Crystal record: SnBeTe2 (P4mm)

This crystal was built from SnZnS2 (P4mm; itself made from SnO by substitution) by replacing S by Te, then replacing Zn by Be.

Method
The geometry is from rev-vdW-DF2 (VASP, 450 eV cutoff) under symmetry constraints.

Computing times, on virtual CPUs of a shared server
Method | k-points | One run
rev-vdW-DF2 (VASP) | 7×7×10 | 59 s on 1 CPU
r2SCAN+rVV10 (VASP) | 7×7×10 | 5.3 min on 2 CPUs
One run is the wall time to compute the 4-atom cell from scratch, at fixed geometry with those k-points, plus any analysis of its bands, orbitals and charges, which differs between methods.

A machine-learned potential finds that this structure, once disturbed, distorts and gains at least 295 meV per atom. The density of states is a broadened average over interpolated bands, and can be 20% or more from the value at the Fermi level itself. rev-vdW-DF2: This metal's phonons change too much with the k-mesh or smearing to give. The Fermi velocity is from interpolated bands, which at times puts it 10 to 20% too low.

Structure
The crystal is tetragonal (P4mm). Its primitive cell in POSCAR format:
SnBeTe2
1.0
5.1838 0 0
0 5.1838 0
0 0 4.194
Te Be Sn
2 1 1
Direct
0.5 0 0.0974
0 0.5 0.0974
0 0 0.1208
0.5 0.5 0.6845

Properties
Formation energy (eV/atom): rev-vdW-DF2 gives 0.140
Volume per atom (Å³): rev-vdW-DF2 gives 28.17
Density of states at E_F (states/eV per atom): rev-vdW-DF2 gives 0.31
Mean Fermi velocity (10⁵ m/s): rev-vdW-DF2 gives 5.9

It has no band gap in rev-vdW-DF2, and the states at the Fermi level are mainly Te p.

Stability
At 0 K, rev-vdW-DF2 finds it unstable, with imaginary vibration at the zone centre (down to 55i cm⁻¹). In rev-vdW-DF2 it is unstable against its elements.